Relaxed structures: Mo5Cr3

In Mo5Cr3, every Cr atom was replaced by V or Fe. Each began in the structure of Mo5Cr3, and the atoms and the lattice relaxed within its symmetry.

Mo5V3 (Cmmm), held on the lattice of Mo5Cr3, relaxed in PBEsol (VASP):
{"group": "Cmmm", "cell": {"a": 6.058, "b": 8.569, "c": 4.271}, "sites": [["Mo", "2a", 0, 0, 0], ["Mo", "4e", 0.25, 0.25, 0], ["Mo", "4h", 0.2465, 0.5, 0.5], ["V", "2b", 0, 0.5, 0], ["V", "4j", 0, 0.2521, 0.5]]}
